Relaxed structures: Ta12Os3Ru

In Ta12Os3Ru, every Ru atom was replaced by Fe or Ir. Each began in the structure of Ta12Os3Ru, and the atoms and the lattice relaxed within its symmetry.

Ta12FeOs3 (I4/mmm), spin-polarized, relaxed in PBEsol (VASP):
{"group": "I4/mmm", "cell": {"a": 6.366, "c": 12.996}, "sites": [["Fe", "2b", 0, 0, 0.5], ["Os", "2a", 0, 0, 0], ["Os", "4c", 0, 0.5, 0], ["Ta", "4d", 0, 0.5, 0.25], ["Ta", "4e", 0, 0, 0.249], ["Ta", "16m", 0.2478, 0.2478, 0.3795]]}

Ta12Os3Ir (I4/mmm), relaxed in PBEsol (VASP):
{"group": "I4/mmm", "cell": {"a": 6.41, "c": 12.967}, "sites": [["Ir", "2b", 0, 0, 0.5], ["Os", "2a", 0, 0, 0], ["Os", "4c", 0, 0.5, 0], ["Ta", "4d", 0, 0.5, 0.25], ["Ta", "4e", 0, 0, 0.2508], ["Ta", "16m", 0.249, 0.249, 0.1224]]}
